Magnetic moments of YMn6Ge6 (P6/mmm)

The starting structure is Materials Project mp-22267.

VASP relaxed the atoms and the lattice in PBE, with PBE PAW potentials (Mn_pv, Ge_d, Y_sv), a 520 eV cutoff, Gaussian smearing of 0.1 eV and 6×6×2 k-points along the computed cell's own vectors. The spins are collinear and spin–orbit coupling is left out, so no moment has an orbital part. An atom's moment is the part within a sphere round it, so the atoms' moments needn't add up to the cell's. In a test, such moments on V to Ni lay typically 0.2 to 0.4 μB from measured ordered moments. In a test, a search of spin orders like the one below ended with antiparallel spins for three in four known antiferromagnets, and with parallel ones for seven in eight ferromagnets.

Computing times, on virtual CPUs of a shared Intel Xeon server
Method | k-points | Work | Runs | Total CPU time
PBE (VASP) | 6×6×2 | 1 cell of 26 atoms, relaxed | 7 | 7.1 h
A total includes any relaxation, mostly from another method's geometry, and further runs for band edges, spin states, other properties or references, whose cells and meshes can differ.

The PBE formation energy is against the pure elements, each relaxed by the same method, and has no fitted corrections. In a test on known compounds, such values lay typically 0.05 eV per atom from measured enthalpies, and over 0.18 in one case of ten. It doesn't show whether the crystal is stable against other compounds.

The crystal is hexagonal (P6/mmm). Its 26-atom cell in JSON:
{"lattice_angstrom": [[5.189, 0.0, 0.0], [-2.5945, 4.4938, 0.0], [0.0, 0.0, 16.2612]], "species": ["Mn", "Mn", "Mn", "Mn", "Mn", "Mn", "Mn", "Mn", "Mn", "Mn", "Mn", "Mn", "Ge", "Ge", "Ge", "Ge", "Ge", "Ge", "Ge", "Ge", "Ge", "Ge", "Ge", "Ge", "Y", "Y"], "fractional": [[0.5, 0.0, 0.1254], [0.0, 0.5, 0.3746], [0.5, 0.5, 0.3746], [0.5, 0.0, 0.3746], [0.0, 0.5, 0.1254], [0.5, 0.5, 0.1254], [0.5, 0.0, 0.6254], [0.0, 0.5, 0.8746], [0.5, 0.5, 0.8746], [0.5, 0.0, 0.8746], [0.0, 0.5, 0.6254], [0.5, 0.5, 0.6254], [0.6667, 0.3333, 0.0], [0.0, 0.0, 0.3277], [0.0, 0.0, 0.1723], [0.6667, 0.3333, 0.25], [0.3333, 0.6667, 0.25], [0.3333, 0.6667, 0.0], [0.6667, 0.3333, 0.5], [0.0, 0.0, 0.8277], [0.0, 0.0, 0.6723], [0.6667, 0.3333, 0.75], [0.3333, 0.6667, 0.75], [0.3333, 0.6667, 0.5], [0.0, 0.0, 0.0], [0.0, 0.0, 0.5]]}

Spin moments in μB, in the same order of atoms:
PBE: 2.11 2.11 2.11 2.11 2.11 2.11 −2.11 −2.11 −2.11 −2.11 −2.11 −2.11 0.00 −0.10 −0.10 −0.11 −0.11 0.00 0.00 0.10 0.10 0.11 0.11 0.00 0.00 0.00

Property | Method and value
Net spin moment of the 26-atom cell | PBE gives 0.00 μB
Formation energy | PBE gives −0.310 eV/atom
Volume | PBE gives 14.58 Å³ per atom

In PBE the state given has antiparallel spins that cancel, and no gap or one of under 0.1 eV. Its spins started with sizes of 4 μB on Mn. The cell was doubled to hold this order. The crystal was first relaxed from a start with parallel spins, and two other patterns of signs were then tried at that geometry. The lower lay 4 meV per atom of Mn below the first state, so it was relaxed in its turn and is the one given. The first had parallel spins, with a net moment of 23.14 μB for this cell. So small a difference leaves the true order open. The relaxation kept the symmetry of the atoms and their starting spins. Any distortions of under 0.02 Å were then averaged out.

The measured lattice constant a is 5.233 Å (quoted by Mazet, 2000), while PBE gives 5.189 Å. The measured lattice constant c is 8.153 Å (quoted by Mazet, 2000), while PBE gives 8.131 Å. The measured ordered moment of Mn is 1.98 μB at 2 K (quoted by Mazet, 2000; it includes the orbital moment), while PBE gives 2.11 μB.